Crystal record: Ta3Hf2WN6 (P3)

This crystal was modelled from Ta3Nb2WN6 (P3; itself made from TaN by substitution) by replacing Nb by Hf.

We optimised the atoms and lattice with plane-wave PBE in VASP, keeping the symmetry. For comparison we relaxed it with the machine-learned potential PET-OMat-S.

Computing times, on virtual CPUs of a shared server
Method | k-points | One run
PBE (VASP) | 7×7×5 | 3.5 min on 2 CPUs
SCAN (VASP) | 7×7×5 | 7.7 min on 2 CPUs
PET-OMat-S | n/a | under 1 s on 1 CPU
One run is the wall time to compute the 12-atom cell from scratch, at fixed geometry with those k-points, plus any analysis of its bands, orbitals and charges, which differs between methods.

The density of states is a broadened average over interpolated bands, and can be 20% or more from the value at the Fermi level itself.

{"space_group": "P3 (No. 143)", "abc_angstrom": [5.267, 5.267, 5.87], "angles": [90, 90, 120], "sites": [["N", "3d", 0.4036, 0.0038, 0.0039], ["N", "3d", 0.3863, 0.0034, 0.4967], ["Hf", "1a", 0, 0, 0.0005], ["Hf", "1b", 0.3333, 0.6667, 0.7487], ["Ta", "1b", 0.3333, 0.6667, 0.2505], ["Ta", "1c", 0.6667, 0.3333, 0.2509], ["Ta", "1c", 0.6667, 0.3333, 0.7481], ["W", "1a", 0, 0, 0.4992]]}

Property | Method and value
Formation energy (eV/atom) | PBE gives −1.242, PET-OMat-S gives −1.248
Volume per atom (Å³) | PBE gives 11.75, PET-OMat-S gives 11.74
Bulk modulus (GPa) | PET-OMat-S gives 296
Density of states within 0.4 eV of E_F (states/eV per atom) | PBE gives 0.14

It has no band gap in PBE.

At 0 K, PET-OMat-S finds no imaginary vibration in a supercell of 48 atoms.